Relaxed structures: Sn4GeSeTe4

Biaxial strain was applied to Sn4GeSeTe4 in the (0001) plane. Positive strain is tensile. The atoms and the rest of the lattice relaxed, so that the only stress is the imposed one.

Sn4GeSeTe4 (R3m), -1.2% biaxial strain in the (0001) plane, relaxed in PBEsol (VASP):
{"group": "R3m", "cell": {"a": 4.286, "c": 54.369}, "sites": [["Ge", "3a", 0, 0, 0.002], ["Se", "3a", 0, 0, 0.6986], ["Sn", "3a", 0, 0, 0.1993], ["Sn", "3a", 0, 0, 0.3925], ["Sn", "3a", 0, 0, 0.6029], ["Sn", "3a", 0, 0, 0.7959], ["Te", "3a", 0, 0, 0.0969], ["Te", "3a", 0, 0, 0.3077], ["Te", "3a", 0, 0, 0.5004], ["Te", "3a", 0, 0, 0.9038]]}

Sn4GeSeTe4 (R3m), +1.2% biaxial strain in the (0001) plane, relaxed in PBEsol (VASP):
{"group": "R3m", "cell": {"a": 4.39, "c": 52.956}, "sites": [["Ge", "3a", 0, 0, 0.0022], ["Se", "3a", 0, 0, 0.6985], ["Sn", "3a", 0, 0, 0.1995], ["Sn", "3a", 0, 0, 0.3924], ["Sn", "3a", 0, 0, 0.603], ["Sn", "3a", 0, 0, 0.796], ["Te", "3a", 0, 0, 0.0969], ["Te", "3a", 0, 0, 0.3076], ["Te", "3a", 0, 0, 0.5003], ["Te", "3a", 0, 0, 0.9037]]}

Sn4GeSeTe4 (R3m), +2.4% biaxial strain in the (0001) plane, relaxed in PBEsol (VASP):
{"group": "R3m", "cell": {"a": 4.442, "c": 52.25}, "sites": [["Ge", "3a", 0, 0, 0.9977], ["Se", "3a", 0, 0, 0.3015], ["Sn", "3a", 0, 0, 0.204], ["Sn", "3a", 0, 0, 0.3969], ["Sn", "3a", 0, 0, 0.6077], ["Sn", "3a", 0, 0, 0.8005], ["Te", "3a", 0, 0, 0.0963], ["Te", "3a", 0, 0, 0.4997], ["Te", "3a", 0, 0, 0.6925], ["Te", "3a", 0, 0, 0.9032]]}

Sn4GeSeTe4 (R3m), +2.4% biaxial strain in the (0001) plane, other dimensions held, relaxed in PBEsol (VASP):
{"group": "R3m", "cell": {"a": 4.442, "c": 53.652}, "sites": [["Ge", "3a", 0, 0, 0.9985], ["Se", "3a", 0, 0, 0.3007], ["Sn", "3a", 0, 0, 0.2044], ["Sn", "3a", 0, 0, 0.3977], ["Sn", "3a", 0, 0, 0.6079], ["Sn", "3a", 0, 0, 0.8011], ["Te", "3a", 0, 0, 0.0959], ["Te", "3a", 0, 0, 0.4991], ["Te", "3a", 0, 0, 0.6921], ["Te", "3a", 0, 0, 0.9024]]}
